Relaxed structures from a DFT study of As on Al's site in AlF3 (R-3c)

They can include metastable forms and reference structures, such as a clean host or a free molecule. Learned potentials proposed many of the starting structures, and made any amorphous part.

A periodic cell (38 Al and 114 F atoms), relaxed in r2SCAN:
152
Lattice="0 0 -12.4844 7.326 9.8692 4.1615 12.21 -1.4099 -4.1615" pbc="T T T"
F 12.619 0 -15.604
Al 12.208 1.41 -14.564
F 11.192 0.349 -13.525
F 6.307 0.351 -13.526
F 8.749 1.06 -13.525
F 13.634 1.061 -13.522
F 11.799 2.821 -13.525
Al 4.882 0 -12.484
Al 9.765 0 -12.485
Al 12.21 4.23 -12.483
F 10.783 -1.061 -11.445
F 3.456 -0.349 -11.443
F 8.339 -0.35 -11.445
F 5.294 1.407 -11.442
F 10.177 1.409 -11.444
F 3.455 3.166 -11.443
F 8.34 3.167 -11.444
F 13.225 3.168 -11.443
F 5.898 3.877 -11.448
F 10.783 3.88 -11.444
F 15.667 3.879 -11.447
F 12.623 5.638 -11.439
F 15.67 7.397 -11.446
F 18.11 8.108 -11.445
Al 4.883 2.818 -10.404
Al 9.767 2.819 -10.403
Al 14.652 2.82 -10.404
Al 12.213 7.05 -10.401
Al 17.095 7.048 -10.404
F 2.029 -0.001 -9.362
F 6.913 -0.001 -9.364
F 11.8 0.001 -9.363
F 3.868 1.759 -9.362
F 8.752 1.756 -9.365
F 13.637 1.76 -9.362
F 6.31 2.469 -9.365
F 11.194 2.47 -9.363
F 4.473 4.23 -9.366
F 9.358 4.229 -9.362
F 14.243 4.231 -9.364
F 6.312 5.989 -9.364
F 11.197 5.989 -9.36
F 16.081 5.988 -9.361
F 8.754 6.7 -9.363
F 13.639 6.704 -9.36
F 11.798 8.46 -9.363
F 16.682 8.458 -9.364
Al 2.441 1.409 -8.322
Al 7.325 1.408 -8.324
Al 12.211 1.411 -8.322
Al 4.884 5.639 -8.324
Al 9.769 5.639 -8.322
Al 14.653 5.64 -8.321
F 3.456 0.347 -7.282
F 8.341 0.347 -7.285
F 13.225 0.348 -7.283
F 1.015 1.062 -7.281
F 5.898 1.061 -7.285
F 10.783 1.063 -7.283
F 2.853 2.818 -7.28
F 7.736 2.818 -7.285
F 12.623 2.82 -7.28
F 5.899 4.576 -7.286
F 10.785 4.579 -7.281
F 15.667 4.577 -7.281
F 8.341 5.29 -7.284
F 13.227 5.292 -7.28
F 5.296 7.047 -7.281
F 10.179 7.049 -7.28
F 15.067 7.048 -7.28
F 8.341 8.808 -7.282
F 13.225 8.807 -7.283
Al 0 0 -6.242
Al 4.884 0.001 -6.243
Al 9.768 0.001 -6.244
Al 7.324 4.228 -6.244
Al 12.211 4.231 -6.24
Al 9.768 8.459 -6.241
Al 14.652 8.459 -6.242
F 6.312 -0.347 -5.202
F 11.195 -0.348 -5.202
F 4.469 1.411 -5.205
F 9.356 1.411 -5.204
F 14.239 1.413 -5.204
F 6.309 3.167 -5.205
F 11.195 3.169 -5.201
F 3.869 3.882 -5.204
F 8.751 3.88 -5.204
F 13.637 3.883 -5.199
F 6.913 5.639 -5.204
F 11.8 5.641 -5.2
F 16.683 5.641 -5.204
F 8.752 7.397 -5.202
F 13.638 7.398 -5.2
F 18.521 7.398 -5.203
F 6.311 8.111 -5.202
F 11.195 8.113 -5.2
F 16.081 8.112 -5.203
Al 4.883 2.819 -4.163
Al 9.767 2.82 -4.163
Al 14.652 2.82 -4.16
Al 7.325 7.049 -4.162
Al 12.211 7.051 -4.16
Al 17.095 7.05 -4.163
F 2.854 0.001 -3.121
F 7.738 0 -3.122
F 5.897 1.756 -3.125
F 10.782 1.759 -3.121
F 3.455 2.472 -3.124
F 8.339 2.47 -3.125
F 13.224 2.471 -3.12
F 5.293 4.228 -3.12
F 10.178 4.231 -3.123
F 15.062 4.229 -3.119
F 8.342 5.989 -3.121
F 13.226 5.99 -3.119
F 5.899 6.699 -3.123
F 10.784 6.703 -3.12
F 15.668 6.701 -3.123
F 7.736 8.459 -3.121
F 12.623 8.461 -3.121
F 17.508 8.46 -3.123
Al 2.442 1.411 -2.081
Al 7.324 1.41 -2.083
Al 4.884 5.639 -2.08
Al 9.769 5.641 -2.081
Al 14.653 5.641 -2.081
F 1.426 0.351 -1.04
F 3.867 1.063 -1.038
F 6.913 2.821 -1.045
F 3.869 4.58 -1.038
F 8.753 4.579 -1.041
F 13.638 4.582 -1.037
F 6.311 5.291 -1.041
F 11.196 5.292 -1.041
F 16.081 5.293 -1.042
F 9.36 7.05 -1.041
F 14.242 7.052 -1.043
F 11.197 8.809 -1.039
F 16.08 8.809 -1.041
F 8.753 9.52 -1.04
Al 0 0 0
Al 7.326 4.229 -0.001
Al 9.771 8.46 0
Al 14.654 8.46 -0.001
F 7.737 5.638 1.04
F 5.902 7.399 1.038
F 10.788 7.4 1.041
F 8.345 8.11 1.041
F 13.229 8.109 1.042
Al 7.328 7.049 2.08
F 6.917 8.46 3.119

A periodic cell (37 Al, 1 As and 114 F atoms), relaxed in r2SCAN:
152
Lattice="0 0 -12.4844 7.326 9.8692 4.1615 12.21 -1.4099 -4.1615" pbc="T T T"
F 12.839 0.124 -15.494
Al 12.223 1.476 -14.512
F 6.327 0.328 -13.517
F 11.193 0.35 -13.529
F 8.757 1.055 -13.525
F 11.753 2.856 -13.5
F 13.635 1.147 -13.428
As 0.001 0.001 -12.482
Al 4.881 0.004 -12.484
Al 9.761 -0.002 -12.472
Al 12.211 4.255 -12.466
F 3.433 -0.359 -11.454
F 8.335 3.145 -11.453
F 5.892 3.882 -11.454
F 10.785 -1.06 -11.441
F 8.332 -0.321 -11.417
F 5.286 1.407 -11.435
F 10.192 1.416 -11.447
F 3.438 3.162 -11.438
F 13.226 3.174 -11.439
F 10.775 3.912 -11.435
F 15.666 3.899 -11.441
F 12.639 5.657 -11.436
F 15.595 7.351 -11.408
F 17.895 8.233 -11.337
Al 4.871 2.827 -10.405
Al 9.768 2.827 -10.407
Al 14.658 2.823 -10.4
Al 17.031 7.027 -10.351
Al 12.211 7.064 -10.402
F 2.032 0.002 -9.367
F 6.884 0.007 -9.372
F 11.8 0.001 -9.367
F 3.862 1.758 -9.363
F 8.749 1.761 -9.368
F 13.648 1.752 -9.36
F 6.304 2.494 -9.371
F 11.213 2.494 -9.389
F 4.447 4.227 -9.356
F 9.34 4.238 -9.366
F 14.218 4.224 -9.354
F 6.316 5.912 -9.396
F 11.189 5.993 -9.373
F 8.734 6.717 -9.354
F 13.635 6.709 -9.354
F 11.784 8.471 -9.367
F 16.071 5.931 -9.338
F 16.613 8.417 -9.269
Al 2.444 1.418 -8.311
Al 7.306 1.423 -8.341
Al 12.205 1.416 -8.335
Al 4.89 5.641 -8.323
Al 9.772 5.644 -8.322
Al 14.631 5.628 -8.305
F 10.712 1.101 -7.375
F 3.457 0.335 -7.285
F 8.289 0.327 -7.307
F 13.225 0.352 -7.279
F 1.016 1.061 -7.279
F 5.883 1.079 -7.292
F 2.883 2.815 -7.255
F 7.743 2.825 -7.292
F 12.62 2.813 -7.282
F 5.902 4.588 -7.274
F 10.774 4.551 -7.291
F 15.645 4.556 -7.273
F 8.346 5.31 -7.277
F 13.202 5.298 -7.275
F 15.06 7.047 -7.277
F 5.299 7.076 -7.292
F 13.211 8.798 -7.279
F 10.256 7.011 -7.246
F 8.343 8.564 -7.177
Al 9.719 0.04 -6.295
Al 0.001 0 -6.242
Al 4.891 -0.003 -6.245
Al 7.339 4.237 -6.244
Al 12.199 4.223 -6.241
Al 9.819 8.417 -6.19
Al 14.647 8.463 -6.239
F 11.2 -0.115 -5.314
F 6.326 -0.338 -5.205
F 4.477 1.413 -5.207
F 9.287 1.445 -5.236
F 14.236 1.384 -5.191
F 11.193 3.15 -5.206
F 6.334 3.162 -5.21
F 3.891 3.905 -5.21
F 8.763 3.905 -5.194
F 13.636 3.873 -5.212
F 6.918 5.646 -5.203
F 11.794 5.634 -5.192
F 16.656 5.644 -5.227
F 13.655 7.381 -5.193
F 18.521 7.398 -5.205
F 6.312 8.109 -5.206
F 11.249 8.133 -5.177
F 16.08 8.124 -5.2
F 8.825 7.359 -5.108
Al 4.906 2.832 -4.179
Al 9.767 2.814 -4.162
Al 14.647 2.82 -4.16
Al 7.332 7.044 -4.15
Al 17.093 7.042 -4.173
Al 12.232 7.037 -4.144
F 2.922 0.041 -3.211
F 7.753 -0.013 -3.116
F 10.807 1.741 -3.132
F 5.902 1.751 -3.131
F 3.466 2.526 -3.145
F 8.35 2.464 -3.112
F 13.221 2.558 -3.084
F 5.319 4.236 -3.129
F 10.197 4.221 -3.118
F 15.093 4.235 -3.129
F 8.324 5.966 -3.095
F 13.233 5.965 -3.115
F 5.888 6.708 -3.124
F 10.789 6.698 -3.117
F 15.675 6.703 -3.121
F 7.737 8.459 -3.118
F 12.653 8.452 -3.112
F 17.503 8.458 -3.12
Al 2.502 1.432 -2.132
Al 7.327 1.395 -2.082
Al 4.879 5.636 -2.084
Al 9.769 5.633 -2.078
Al 14.665 5.633 -2.08
F 1.625 0.228 -1.151
F 3.933 1.104 -1.073
F 14.249 7.053 -1.051
F 11.206 8.782 -1.066
F 6.899 2.804 -1.049
F 8.762 4.549 -1.049
F 3.871 4.56 -1.043
F 13.645 4.577 -1.031
F 6.311 5.286 -1.045
F 11.202 5.315 -1.031
F 16.097 5.298 -1.045
F 9.347 7.044 -1.039
F 16.104 8.818 -1.03
F 8.753 9.52 -1.044
Al 7.326 4.205 -0.018
Al 9.777 8.461 -0.012
Al 14.655 8.454 0.001
F 7.782 5.604 1.017
F 5.902 7.319 0.951
F 10.78 7.404 1.041
F 8.345 8.108 1.042
F 13.207 8.133 1.032
Al 7.317 6.987 2.029
F 6.716 8.349 3.011

A periodic cell (37 Al, 1 As and 114 F atoms, charge -2), relaxed in r2SCAN:
152
Lattice="0 0 -12.4844 7.326 9.8692 4.1615 12.21 -1.4099 -4.1615" pbc="T T T"
As 12.515 -0.678 -16.143
Al 12.161 1.293 -14.585
F 6.364 0.332 -13.486
F 8.75 1.074 -13.502
F 13.62 1.062 -13.473
F 11.813 2.794 -13.544
F 11.151 0.35 -13.406
Al 4.881 0.002 -12.487
Al 12.211 4.194 -12.508
Al 9.728 -0.019 -12.445
F 2.039 1.285 -11.607
F 10.776 3.871 -11.469
F 12.608 5.622 -11.454
F 10.749 -1.084 -11.398
F 8.321 -0.312 -11.38
F 5.29 1.399 -11.412
F 10.155 1.397 -11.4
F 8.345 3.17 -11.426
F 13.228 3.159 -11.442
F 5.923 3.89 -11.409
F 15.663 3.898 -11.45
F 15.601 7.358 -11.411
F 17.923 8.253 -11.307
Al 4.883 2.828 -10.389
Al 9.778 2.822 -10.394
Al 14.665 2.827 -10.405
Al 12.216 7.052 -10.422
Al 17.089 7.077 -10.393
F 11.809 0.003 -9.38
F 13.655 1.766 -9.359
F 11.243 2.5 -9.407
F 9.369 4.233 -9.363
F 14.233 4.228 -9.362
F 6.327 5.89 -9.382
F 11.199 6.006 -9.361
F 16.08 5.963 -9.354
F 8.758 6.712 -9.366
F 13.64 6.69 -9.369
F 11.844 8.469 -9.396
F 6.887 -0.005 -9.347
F 3.878 1.772 -9.342
F 8.753 1.769 -9.346
F 6.318 2.478 -9.35
F 4.463 4.22 -9.325
F 2.116 -0.049 -9.246
F 16.569 8.415 -9.237
Al 2.445 1.418 -8.313
Al 7.325 1.409 -8.314
Al 12.211 1.396 -8.32
Al 14.655 5.638 -8.32
Al 4.913 5.662 -8.323
Al 9.751 5.663 -8.331
F 10.676 1.125 -7.44
F 8.307 0.323 -7.291
F 13.234 0.33 -7.308
F 1.007 1.069 -7.273
F 5.9 1.073 -7.276
F 2.872 2.823 -7.262
F 7.736 2.825 -7.273
F 12.606 2.809 -7.281
F 5.88 4.569 -7.252
F 10.774 4.574 -7.293
F 15.66 4.561 -7.289
F 8.318 5.288 -7.301
F 13.219 5.283 -7.281
F 15.072 7.039 -7.266
F 5.293 7.054 -7.268
F 13.268 8.79 -7.298
F 10.895 9.353 -7.251
F 3.48 0.377 -7.241
F 10.163 7.006 -7.234
F 8.271 8.773 -6.947
Al 4.905 -0.009 -6.234
Al 9.768 0.069 -6.242
Al 7.322 4.244 -6.238
Al 12.188 4.212 -6.243
Al 9.783 8.432 -6.183
Al 14.65 8.452 -6.221
F 11.168 0.19 -5.279
F 14.271 1.389 -5.287
F 9.154 1.517 -5.26
F 6.33 -0.349 -5.199
F 4.512 1.417 -5.207
F 6.335 3.168 -5.183
F 11.153 3.16 -5.213
F 3.899 3.903 -5.215
F 13.615 3.852 -5.214
F 8.747 3.96 -5.189
F 6.89 5.649 -5.199
F 11.804 5.621 -5.189
F 16.655 5.669 -5.233
F 13.655 7.364 -5.192
F 18.528 7.409 -5.188
F 6.299 8.105 -5.165
F 11.234 8.081 -5.17
F 16.08 8.124 -5.182
F 8.832 7.312 -5.081
Al 4.897 2.828 -4.157
Al 9.718 2.823 -4.169
Al 14.628 2.763 -4.181
Al 7.327 7.048 -4.154
Al 12.223 7.032 -4.142
Al 17.112 7.06 -4.135
F 3.058 0.102 -3.41
F 13.2 2.414 -3.158
F 3.463 2.521 -3.156
F 7.738 0.011 -3.103
F 5.894 1.757 -3.102
F 10.67 1.803 -3.076
F 8.282 2.523 -3.104
F 5.318 4.242 -3.116
F 15.023 4.224 -3.147
F 10.157 4.253 -3.141
F 8.295 5.969 -3.067
F 13.22 5.976 -3.102
F 5.891 6.706 -3.109
F 10.787 6.697 -3.109
F 15.666 6.697 -3.124
F 7.728 8.459 -3.117
F 12.668 8.464 -3.137
F 17.509 8.479 -3.101
Al 2.524 1.333 -2.144
Al 7.322 1.42 -2.054
Al 4.877 5.649 -2.069
Al 9.759 5.634 -2.076
Al 14.668 5.624 -2.085
Al 7.325 9.868 -2.082
F 1.882 -0.025 -1.382
F 4.032 1.131 -1.103
F 3.856 4.59 -1.05
F 11.202 5.269 -1.058
F 16.093 5.278 -1.06
F 14.268 7.052 -1.055
F 11.225 8.721 -1.128
F 8.767 9.51 -1.086
F 6.902 2.831 -1.006
F 8.76 4.562 -1.025
F 13.652 4.572 -1.033
F 6.304 5.296 -1.026
F 9.368 7.037 -1.042
F 16.105 8.847 -1.018
Al 7.333 4.256 0.032
Al 9.788 8.477 -0.018
Al 14.69 8.461 0.004
F 5.887 7.31 0.94
F 3.524 3.256 1.033
F 7.761 5.66 1.048
F 10.793 7.417 1.035
F 8.354 8.116 0.983
F 13.228 8.104 1.012
Al 7.3 7.121 2.105
F 6.688 8.371 3.038

A periodic cell (37 Al, 1 As and 114 F atoms, charge -4), relaxed in r2SCAN:
152
Lattice="0 0 -12.4844 7.326 9.8692 4.1615 12.21 -1.4099 -4.1615" pbc="T T T"
Al 12.276 0.814 -15.152
F 11.243 0.225 -13.7
F 8.806 1.082 -13.554
F 6.42 0.317 -13.471
F 11.619 2.919 -13.44
F 13.545 1.195 -13.276
Al 9.856 0.016 -12.572
Al 4.896 0.008 -12.48
Al 12.167 4.207 -12.504
F 10.829 -1.031 -11.478
F 10.225 1.434 -11.493
F 12.635 5.654 -11.46
F 3.538 -0.363 -11.401
F 8.412 -0.303 -11.431
F 5.35 1.409 -11.404
F 8.365 3.162 -11.432
F 13.226 3.215 -11.408
F 5.944 3.878 -11.391
F 15.672 3.886 -11.44
F 15.552 7.323 -11.408
F 17.908 8.177 -11.404
F 10.768 3.994 -11.348
F 1.563 1.381 -11.082
Al 4.893 2.809 -10.371
Al 9.807 2.828 -10.401
Al 14.65 2.813 -10.41
Al 12.21 7.049 -10.415
Al 17.11 7.08 -10.436
F 6.952 0.021 -9.36
F 11.796 -0.013 -9.354
F 3.863 1.756 -9.363
F 8.773 1.764 -9.367
F 13.636 1.752 -9.38
F 11.227 2.451 -9.396
F 14.253 4.23 -9.357
F 6.304 5.863 -9.404
F 11.177 6.004 -9.399
F 16.1 5.971 -9.368
F 8.725 6.692 -9.36
F 13.649 6.685 -9.377
F 6.327 2.47 -9.318
F 4.462 4.201 -9.318
F 9.34 4.219 -9.325
F 11.888 8.445 -9.349
F 16.601 8.426 -9.282
F 2.05 -0.088 -9.193
Al 2.382 1.463 -8.36
Al 7.375 1.409 -8.284
Al 12.232 1.383 -8.277
Al 4.896 5.649 -8.332
Al 14.681 5.645 -8.338
Al 9.75 5.687 -8.321
F 13.348 0.319 -7.367
F 10.715 1.061 -7.404
F 12.628 2.902 -7.4
F 10.824 4.615 -7.361
F 8.358 0.348 -7.254
F 3.482 0.406 -7.281
F 5.931 1.069 -7.26
F 7.756 2.841 -7.258
F 5.893 4.563 -7.273
F 15.683 4.566 -7.301
F 13.271 5.311 -7.277
F 5.28 7.018 -7.272
F 10.251 7.031 -7.267
F 15.098 7.061 -7.296
F 13.284 8.822 -7.286
F 1.052 1.065 -7.195
F 2.927 2.821 -7.233
F 8.35 5.295 -7.245
F 8.271 8.595 -7.142
Al 4.87 0.005 -6.253
Al 12.206 4.231 -6.268
Al 9.692 8.497 -6.275
Al 14.704 8.493 -6.262
Al 0.007 0.008 -6.237
Al 7.305 4.251 -6.218
Al 9.839 -0.001 -6.131
F 12.154 1.546 -5.441
F 11.88 5.71 -5.266
F 6.269 -0.364 -5.182
F 4.485 1.41 -5.203
F 9.242 1.545 -5.245
F 6.274 3.168 -5.199
F 10.993 3.497 -5.221
F 13.608 3.804 -5.232
F 3.867 3.903 -5.169
F 6.847 5.662 -5.197
F 16.645 5.666 -5.249
F 13.677 7.442 -5.208
F 18.505 7.397 -5.233
F 6.294 8.112 -5.16
F 11.202 8.131 -5.222
F 16.099 8.114 -5.214
F 8.639 3.958 -5.096
F 8.829 7.303 -5.098
As 11.845 -0.249 -4.849
Al 14.61 2.728 -4.158
Al 17.101 7.039 -4.151
Al 7.339 7.063 -4.169
Al 12.206 7.092 -4.198
Al 4.864 2.806 -4.132
Al 9.747 2.857 -4.132
F 3.043 0.074 -3.376
F 12.65 8.491 -3.158
F 7.735 -0.007 -3.12
F 5.918 1.749 -3.109
F 10.746 1.914 -3.057
F 13.206 2.373 -3.144
F 3.48 2.462 -3.11
F 8.299 2.511 -3.09
F 5.315 4.224 -3.097
F 14.985 4.21 -3.146
F 10.13 4.298 -3.091
F 8.293 5.992 -3.061
F 13.205 6.015 -3.141
F 5.904 6.698 -3.098
F 10.779 6.73 -3.139
F 15.65 6.66 -3.14
F 17.46 8.433 -3.139
F 7.736 8.46 -3.106
Al 7.346 1.405 -2.064
Al 4.881 5.638 -2.067
Al 14.621 5.615 -2.094
Al 9.767 5.675 -2.062
Al 2.486 1.224 -2.026
F 2.151 -0.222 -1.207
F 4.136 1.129 -1.119
F 16.062 5.26 -1.068
F 14.205 7.031 -1.055
F 11.183 8.73 -1.144
F 15.996 8.783 -1.068
F 2.292 2.696 -1.011
F 6.926 2.817 -1.001
F 3.852 4.622 -1.024
F 8.758 4.598 -1.007
F 13.613 4.584 -1.049
F 6.3 5.282 -1.014
F 11.188 5.413 -1.004
F 9.32 7.072 -1.04
F 8.74 9.505 -1.04
Al 7.345 4.247 0.036
Al 14.648 8.436 0.008
Al 9.774 8.479 0.002
F 5.893 7.282 0.902
F 10.787 7.416 1.033
F 8.344 8.117 1.019
F 13.195 8.131 1.027
F 3.539 3.237 1.059
F 7.761 5.655 1.057
Al 7.283 7.111 2.115
F 6.605 8.332 3.032

A periodic cell (37 Al, 1 As and 114 F atoms, charge -3, atomic moments summing to 0.5 μB), relaxed in r2SCAN:
152
Lattice="0 0 -12.4844 7.326 9.8692 4.1615 12.21 -1.4099 -4.1615" pbc="T T T"
As 12.724 -0.617 -15.788
Al 12.184 1.366 -14.591
F 6.321 0.349 -13.485
F 8.715 1.075 -13.496
F 11.789 2.841 -13.545
F 11.123 0.427 -13.39
F 13.627 1.157 -13.397
Al 4.82 -0.005 -12.49
Al 12.216 4.218 -12.515
Al 9.72 -0.006 -12.449
F 2.268 1.489 -11.482
F 13.236 3.174 -11.461
F 10.789 3.887 -11.461
F 15.675 3.888 -11.46
F 12.634 5.64 -11.482
F 10.743 -1.068 -11.4
F 8.303 -0.299 -11.382
F 5.231 1.397 -11.419
F 10.139 1.405 -11.387
F 8.358 3.176 -11.439
F 5.964 3.877 -11.392
F 15.557 7.349 -11.403
F 17.818 8.349 -11.325
Al 12.2 -1.407 -10.411
Al 4.883 2.834 -10.388
Al 9.779 2.833 -10.392
Al 14.666 2.81 -10.43
Al 12.21 7.051 -10.437
Al 17.104 7.119 -10.42
F 11.803 0.013 -9.394
F 13.642 1.77 -9.379
F 6.321 2.448 -9.362
F 11.242 2.507 -9.406
F 9.36 4.233 -9.372
F 14.242 4.228 -9.389
F 6.342 5.902 -9.382
F 11.219 5.957 -9.411
F 16.094 5.978 -9.369
F 8.802 6.691 -9.392
F 13.643 6.698 -9.395
F 11.831 8.457 -9.413
F 2.091 -0.1 -9.324
F 6.889 -0.02 -9.337
F 3.879 1.781 -9.341
F 8.751 1.772 -9.345
F 4.5 4.219 -9.302
F 16.566 8.415 -9.213
Al 2.423 1.389 -8.371
Al 14.659 5.642 -8.352
Al 7.331 1.398 -8.31
Al 12.206 1.401 -8.322
Al 4.924 5.682 -8.33
Al 9.787 5.656 -8.327
F 10.685 1.137 -7.43
F 8.32 0.331 -7.282
F 13.24 0.341 -7.339
F 3.464 0.351 -7.287
F 1.007 1.037 -7.302
F 5.893 1.068 -7.282
F 2.876 2.788 -7.252
F 7.722 2.819 -7.274
F 12.646 2.799 -7.284
F 10.791 4.471 -7.341
F 15.661 4.571 -7.312
F 8.372 5.253 -7.293
F 13.218 5.282 -7.312
F 15.05 7.049 -7.294
F 5.275 7.083 -7.289
F 13.231 8.811 -7.29
F 10.806 9.288 -7.324
F 5.901 4.603 -7.249
F 10.433 6.855 -7.197
F 8.319 7.97 -7.129
Al 4.883 -0.013 -6.256
Al 12.194 4.204 -6.261
Al 9.727 8.303 -6.259
Al 9.802 0.026 -6.234
Al 7.334 4.247 -6.244
Al 14.633 8.452 -6.238
F 11.207 -0.04 -5.34
F 14.274 1.43 -5.285
F 6.307 -0.349 -5.207
F 4.49 1.413 -5.222
F 9.219 1.48 -5.242
F 6.319 3.173 -5.196
F 11.17 3.159 -5.208
F 3.889 3.901 -5.218
F 8.745 3.928 -5.191
F 13.628 3.881 -5.237
F 11.795 5.607 -5.199
F 6.923 5.652 -5.202
F 16.652 5.666 -5.248
F 13.645 7.357 -5.21
F 18.524 7.402 -5.205
F 6.322 8.119 -5.189
F 11.232 8.092 -5.199
F 16.071 8.101 -5.218
F 8.917 7.277 -4.943
Al 4.88 2.822 -4.165
Al 9.729 2.814 -4.169
Al 14.631 2.796 -4.183
Al 12.2 7.036 -4.171
Al 17.108 7.049 -4.151
Al 7.339 7.055 -4.163
F 3.034 0.086 -3.366
F 3.452 2.512 -3.156
F 15.045 4.298 -3.201
F 12.656 8.46 -3.15
F 17.483 8.478 -3.163
F 7.713 0.011 -3.108
F 5.879 1.76 -3.11
F 10.671 1.844 -3.054
F 8.275 2.512 -3.112
F 13.233 2.557 -3.111
F 5.314 4.242 -3.135
F 10.144 4.268 -3.15
F 13.206 5.993 -3.115
F 5.88 6.709 -3.135
F 10.783 6.701 -3.11
F 15.656 6.728 -3.133
F 7.711 8.455 -3.104
F 8.256 5.954 -3.028
Al 2.467 1.35 -2.113
Al 7.302 1.419 -2.057
Al 9.749 5.646 -2.081
Al 14.661 5.645 -2.103
Al 4.879 5.652 -2.091
F 1.76 0.042 -1.345
F 3.992 1.118 -1.117
F 3.854 4.603 -1.086
F 13.651 4.578 -1.059
F 11.197 5.297 -1.057
F 16.087 5.277 -1.076
F 14.242 7.05 -1.06
F 11.205 8.735 -1.128
F 8.759 9.522 -1.082
F 6.899 2.842 -1.015
F 8.774 4.563 -1.017
F 6.301 5.296 -1.036
F 9.357 7.051 -1.047
F 16.066 8.824 -1.046
Al 7.34 4.267 0.029
Al 9.777 8.486 -0.012
Al 14.677 8.46 0
F 5.885 7.308 0.932
F 3.593 3.4 1.038
F 7.761 5.673 1.04
F 10.785 7.401 1.016
F 8.353 8.12 0.985
F 13.2 8.12 0.994
Al 7.314 7.14 2.127
F 6.678 8.394 3.022

A periodic cell (37 Al, 1 As and 114 F atoms, charge -1, atomic moments summing to 0.7 μB), relaxed in r2SCAN:
152
Lattice="0 0 -12.4844 7.326 9.8692 4.1615 12.21 -1.4099 -4.1615" pbc="T T T"
As 12.207 -1.4 -16.634
F 13.272 0.377 -15.416
Al 12.328 1.491 -14.532
F 11.237 0.346 -13.574
F 6.344 0.33 -13.506
F 8.777 1.05 -13.539
F 11.745 2.855 -13.505
F 16.091 5.265 -13.522
F 13.639 1.256 -13.263
Al 4.875 0.019 -12.486
Al 9.802 -0.003 -12.514
Al 12.212 4.244 -12.474
F 10.809 -1.048 -11.465
F 10.2 1.42 -11.465
F 8.335 3.141 -11.456
F 5.892 3.876 -11.453
F 3.448 -0.355 -11.444
F 8.361 -0.329 -11.437
F 5.29 1.412 -11.428
F 13.225 3.179 -11.427
F 10.772 3.915 -11.438
F 15.664 3.879 -11.436
F 12.621 5.656 -11.437
F 15.546 7.307 -11.398
F 17.814 8.155 -11.422
Al 4.858 2.83 -10.405
Al 9.768 2.827 -10.412
Al 14.663 2.819 -10.394
Al 17.035 7.003 -10.385
Al 12.197 7.07 -10.403
F 6.89 0.013 -9.384
F 11.801 0.005 -9.37
F 3.848 1.753 -9.372
F 8.747 1.761 -9.373
F 13.647 1.759 -9.352
F 6.293 2.486 -9.36
F 11.214 2.492 -9.398
F 9.34 4.242 -9.371
F 14.211 4.226 -9.359
F 6.313 5.713 -9.427
F 11.161 6.015 -9.375
F 13.624 6.709 -9.361
F 11.788 8.487 -9.375
F 2.026 0.015 -9.341
F 4.399 4.188 -9.329
F 16.07 5.931 -9.339
F 8.66 6.721 -9.328
F 16.636 8.41 -9.292
Al 2.445 1.432 -8.3
Al 7.31 1.416 -8.336
Al 12.201 1.414 -8.327
Al 4.899 5.61 -8.327
Al 14.63 5.631 -8.316
Al 9.738 5.669 -8.326
F 10.697 1.105 -7.398
F 3.467 0.334 -7.28
F 8.296 0.317 -7.308
F 13.224 0.366 -7.27
F 5.888 1.062 -7.282
F 7.75 2.811 -7.283
F 12.608 2.829 -7.292
F 15.64 4.54 -7.298
F 10.769 4.572 -7.303
F 8.338 5.293 -7.265
F 13.195 5.313 -7.292
F 5.296 7.006 -7.264
F 15.059 7.046 -7.289
F 13.223 8.81 -7.29
F 1.04 1.053 -7.245
F 2.927 2.79 -7.197
F 5.887 4.542 -7.249
F 10.245 7.017 -7.242
F 8.33 8.554 -7.131
Al 9.739 0.018 -6.293
Al 12.195 4.239 -6.252
Al 14.657 8.47 -6.256
Al 0 0 -6.242
Al 4.88 -0.01 -6.229
Al 7.341 4.22 -6.233
Al 9.797 8.442 -6.191
F 11.205 -0.093 -5.35
F 16.61 5.669 -5.287
F 6.314 -0.35 -5.195
F 4.478 1.413 -5.196
F 9.291 1.442 -5.242
F 14.24 1.456 -5.222
F 6.339 3.147 -5.193
F 11.198 3.166 -5.22
F 3.895 3.919 -5.186
F 8.766 3.887 -5.182
F 13.649 3.919 -5.237
F 6.928 5.631 -5.193
F 11.786 5.648 -5.202
F 13.648 7.397 -5.202
F 18.497 7.406 -5.238
F 6.311 8.094 -5.216
F 11.24 8.142 -5.176
F 16.07 8.125 -5.204
F 8.839 7.355 -5.085
Al 4.905 2.828 -4.168
Al 9.799 2.79 -4.159
Al 14.637 2.851 -4.157
Al 7.334 7.045 -4.158
Al 17.091 7.028 -4.184
Al 12.226 7.043 -4.149
F 2.898 0.047 -3.189
F 10.879 1.738 -3.158
F 15.138 4.273 -3.156
F 7.748 -0.03 -3.109
F 5.913 1.75 -3.124
F 8.377 2.442 -3.108
F 3.466 2.525 -3.144
F 13.222 2.753 -3.057
F 5.324 4.232 -3.125
F 10.196 4.217 -3.114
F 8.322 5.967 -3.087
F 13.243 5.973 -3.126
F 5.888 6.701 -3.134
F 10.789 6.698 -3.112
F 15.688 6.708 -3.112
F 12.646 8.446 -3.1
F 17.51 8.445 -3.142
F 7.734 8.454 -3.114
Al 7.339 1.389 -2.081
Al 2.497 1.455 -2.097
Al 4.873 5.64 -2.09
Al 9.768 5.633 -2.073
Al 14.678 5.63 -2.08
F 1.709 0.308 -1.063
F 3.985 1.149 -1.084
F 6.312 5.281 -1.058
F 14.245 7.047 -1.057
F 6.916 2.803 -1.048
F 8.765 4.544 -1.047
F 3.872 4.581 -1.048
F 13.645 4.584 -1.032
F 11.201 5.318 -1.029
F 9.338 7.039 -1.021
F 11.177 8.789 -1.046
F 16.088 8.813 -1.039
F 8.728 9.508 -1.019
Al 7.324 4.216 -0.012
Al 14.66 8.439 0.002
Al 9.736 8.462 0.029
F 5.896 7.204 0.782
F 3.446 3.197 1.038
F 7.791 5.604 1.02
F 13.19 8.13 1.021
F 10.76 7.408 1.054
F 8.3 8.111 1.086
Al 7.211 6.969 2.047
F 6.279 8.093 2.929
